Relaxed structures: SrZrCu10

One point defect at a time was put into SrZrCu10: Cu vacancy (site 2 of 5); Cu vacancy (site 4 of 5); H interstitial. The perfect cell has 24 atoms. Its lattice was held, and the atoms relaxed.

SrZrCu10 (Pmmm), relaxed in r2SCAN:
{"group": "Pmmm", "cell": {"a": 4.012, "b": 5.032, "c": 8.695}, "sites": [["Cu", "1d", 0.5, 0, 0.5], ["Cu", "1f", 0.5, 0.5, 0], ["Cu", "2q", 0, 0, 0.3439], ["Cu", "2r", 0, 0.5, 0.1819], ["Cu", "4v", 0.5, 0.2599, 0.2661], ["Sr", "1a", 0, 0, 0], ["Zr", "1g", 0, 0.5, 0.5]]}

SrZrCu10 (Pmmm), relaxed in PBEsol:
{"group": "Pmmm", "cell": {"a": 4.003, "b": 4.988, "c": 8.623}, "sites": [["Cu", "1d", 0.5, 0, 0.5], ["Cu", "1f", 0.5, 0.5, 0], ["Cu", "2q", 0, 0, 0.3435], ["Cu", "2r", 0, 0.5, 0.1813], ["Cu", "4v", 0.5, 0.259, 0.2649], ["Sr", "1a", 0, 0, 0], ["Zr", "1g", 0, 0.5, 0.5]]}

SrZrCu10 (Pmmm), relaxed in r2SCAN+rVV10:
{"group": "Pmmm", "cell": {"a": 4.0, "b": 5.003, "c": 8.651}, "sites": [["Cu", "1d", 0.5, 0, 0.5], ["Cu", "1f", 0.5, 0.5, 0], ["Cu", "2q", 0, 0, 0.3435], ["Cu", "2r", 0, 0.5, 0.1812], ["Cu", "4v", 0.5, 0.2593, 0.2653], ["Sr", "1a", 0, 0, 0], ["Zr", "1g", 0, 0.5, 0.5]]}

A neutral Cu vacancy (site 2 of 5) in SrZrCu10 (Pmmm), 24-atom cell, relaxed in r2SCAN:
{"group": "Fmmm", "cell": {"a": 8.024, "b": 10.063, "c": 17.39}, "sites": [["Cu", "4a", 0, 0, 0], ["Cu", "8c", 0, 0.25, 0.25], ["Cu", "16j", 0.25, 0.25, 0.1716], ["Cu", "16m", 0, 0.1184, 0.3639], ["Cu", "16m", 0, 0.1216, 0.1323], ["Cu", "16n", 0.249, 0, 0.0941], ["Sr", "8e", 0.25, 0.25, 0], ["Zr", "8d", 0.25, 0, 0.25]]}

A neutral Cu vacancy (site 2 of 5) in SrZrCu10 (Pmmm), 24-atom cell, relaxed in PBEsol:
{"group": "Fmmm", "cell": {"a": 8.005, "b": 9.976, "c": 17.246}, "sites": [["Cu", "4a", 0, 0, 0], ["Cu", "8c", 0, 0.25, 0.25], ["Cu", "16j", 0.25, 0.25, 0.1714], ["Cu", "16m", 0, 0.1189, 0.365], ["Cu", "16m", 0, 0.1218, 0.1317], ["Cu", "16n", 0.2494, 0, 0.0932], ["Sr", "8e", 0.25, 0.25, 0], ["Zr", "8d", 0.25, 0, 0.25]]}

A neutral Cu vacancy (site 2 of 5) in SrZrCu10 (Pmmm), 24-atom cell, relaxed in r2SCAN+rVV10:
{"group": "Fmmm", "cell": {"a": 8.0, "b": 10.005, "c": 17.302}, "sites": [["Cu", "4a", 0, 0, 0], ["Cu", "8c", 0, 0.25, 0.25], ["Cu", "16j", 0.25, 0.25, 0.1715], ["Cu", "16m", 0, 0.1187, 0.3646], ["Cu", "16m", 0, 0.1217, 0.1319], ["Cu", "16n", 0.2494, 0, 0.0933], ["Sr", "8e", 0.25, 0.25, 0], ["Zr", "8d", 0.25, 0, 0.25]]}

A neutral Cu vacancy (site 4 of 5) in SrZrCu10 (Pmmm), 24-atom cell, relaxed in r2SCAN:
{"group": "Fmm2", "cell": {"a": 8.024, "b": 10.063, "c": 17.39}, "sites": [["Cu", "4a", 0, 0, 0.1583], ["Cu", "4a", 0, 0, 0.3441], ["Cu", "4a", 0, 0, 0.8446], ["Cu", "8b", 0.25, 0.25, 0.0005], ["Cu", "8c", 0, 0.2458, 0.0765], ["Cu", "8c", 0, 0.2477, 0.4211], ["Cu", "8d", 0.2377, 0, 0.2516], ["Cu", "16e", 0.2461, 0.1181, 0.6172], ["Cu", "16e", 0.2498, 0.1208, 0.8828], ["Sr", "8c", 0, 0.2376, 0.7457], ["Zr", "4a", 0, 0, 0.504], ["Zr", "4a", 0, 0, 0.9988]]}

A neutral Cu vacancy (site 4 of 5) in SrZrCu10 (Pmmm), 24-atom cell, relaxed in PBEsol:
{"group": "Fmm2", "cell": {"a": 8.005, "b": 9.976, "c": 17.246}, "sites": [["Cu", "4a", 0, 0, 0.1582], ["Cu", "4a", 0, 0, 0.3438], ["Cu", "4a", 0, 0, 0.8438], ["Cu", "8b", 0.25, 0.25, 0.0005], ["Cu", "8c", 0, 0.2447, 0.0768], ["Cu", "8c", 0, 0.2474, 0.421], ["Cu", "8d", 0.2397, 0, 0.2512], ["Cu", "16e", 0.2449, 0.1186, 0.6179], ["Cu", "16e", 0.2495, 0.1211, 0.8822], ["Sr", "8c", 0, 0.2386, 0.746], ["Zr", "4a", 0, 0, 0.5043], ["Zr", "4a", 0, 0, 0.9986]]}

A neutral Cu vacancy (site 4 of 5) in SrZrCu10 (Pmmm), 24-atom cell, relaxed in r2SCAN+rVV10:
{"group": "Fmm2", "cell": {"a": 8.0, "b": 10.005, "c": 17.302}, "sites": [["Cu", "4a", 0, 0, 0.1586], ["Cu", "4a", 0, 0, 0.3436], ["Cu", "4a", 0, 0, 0.8442], ["Cu", "8b", 0.25, 0.25, 0.0006], ["Cu", "8c", 0, 0.2454, 0.0767], ["Cu", "8c", 0, 0.2477, 0.4209], ["Cu", "8d", 0.2389, 0, 0.2514], ["Cu", "16e", 0.2456, 0.1183, 0.6177], ["Cu", "16e", 0.2498, 0.121, 0.8824], ["Sr", "8c", 0, 0.2377, 0.7458], ["Zr", "4a", 0, 0, 0.5041], ["Zr", "4a", 0, 0, 0.9988]]}

A neutral H interstitial in SrZrCu10 (Pmmm), 24-atom cell, relaxed in r2SCAN:
25
Lattice="-4.012 5.0316 0 -4.012 -5.0316 0 4.012 0 8.6952" pbc="T T T"
Cu -5.938 -2.492 0.001
Sr -7.95 0.033 0.01
Sr -3.926 0.033 0.01
Cu -5.938 2.541 0.016
Cu -3.923 -2.485 1.586
Cu -3.941 2.546 1.586
Cu -5.938 -1.252 2.248
Cu -1.926 -3.693 2.331
Cu -1.926 -1.278 2.322
Cu -1.926 1.319 2.274
Cu -3.945 0.017 2.995
Cu 0.094 0.017 2.995
H -1.926 1.852 4.158
Zr -4.006 -2.458 4.353
Cu -5.938 0.008 4.355
Cu -1.926 0.011 4.362
Zr -3.858 2.573 4.353
Cu -3.942 0.026 5.715
Cu 0.09 0.026 5.715
Cu -1.926 -3.694 6.379
Cu -1.926 -1.279 6.396
Cu -1.926 3.759 6.436
Cu -1.926 1.3 6.469
Cu 0.076 -2.489 7.117
Cu 0.085 2.543 7.117

A neutral H interstitial in SrZrCu10 (Pmmm), 24-atom cell, relaxed in PBEsol:
25
Lattice="-4.0026 4.988 0 -4.0026 -4.988 0 4.0026 0 8.6232" pbc="T T T"
Cu -5.924 -2.471 0.002
Sr -7.93 0.033 0.009
Sr -3.918 0.033 0.009
Cu -5.924 2.519 0.014
Cu -3.914 -2.464 1.565
Cu -3.931 2.524 1.565
Cu -5.924 -1.241 2.229
Cu -1.921 -3.666 2.3
Cu -1.921 -1.264 2.292
Cu -1.921 1.31 2.258
Cu -3.934 0.02 2.966
Cu 0.092 0.02 2.966
H -1.921 1.827 4.125
Zr -3.982 -2.436 4.318
Cu -5.924 0.007 4.318
Cu -1.921 0.008 4.326
Zr -3.863 2.552 4.318
Cu -3.931 0.027 5.672
Cu 0.089 0.027 5.672
Cu -1.921 -3.667 6.337
Cu -1.921 -1.265 6.353
Cu -1.921 1.292 6.408
Cu -1.921 3.73 6.387
Cu 0.076 -2.467 7.067
Cu 0.084 2.521 7.067

A neutral H interstitial in SrZrCu10 (Pmmm), 24-atom cell, relaxed in r2SCAN+rVV10:
25
Lattice="-4.0002 5.0027 0 -4.0002 -5.0027 0 4.0002 0 8.6512" pbc="T T T"
Cu -5.92 -2.478 0.001
Sr -7.926 0.033 0.009
Sr -3.914 0.033 0.009
Cu -5.92 2.526 0.015
Cu -3.912 -2.471 1.571
Cu -3.929 2.531 1.571
Cu -5.92 -1.244 2.234
Cu -1.92 -3.674 2.311
Cu -1.92 -1.269 2.304
Cu -1.92 1.31 2.259
Cu -3.933 0.017 2.976
Cu 0.093 0.017 2.976
H -1.92 1.844 4.146
Zr -3.98 -2.446 4.331
Cu -5.92 0.014 4.332
Cu -1.92 0.009 4.34
Zr -3.86 2.557 4.331
Cu -3.93 0.025 5.69
Cu 0.09 0.025 5.69
Cu -1.92 -3.675 6.354
Cu -1.92 -1.27 6.369
Cu -1.92 1.291 6.437
Cu -1.92 3.74 6.407
Cu 0.076 -2.474 7.088
Cu 0.084 2.528 7.088
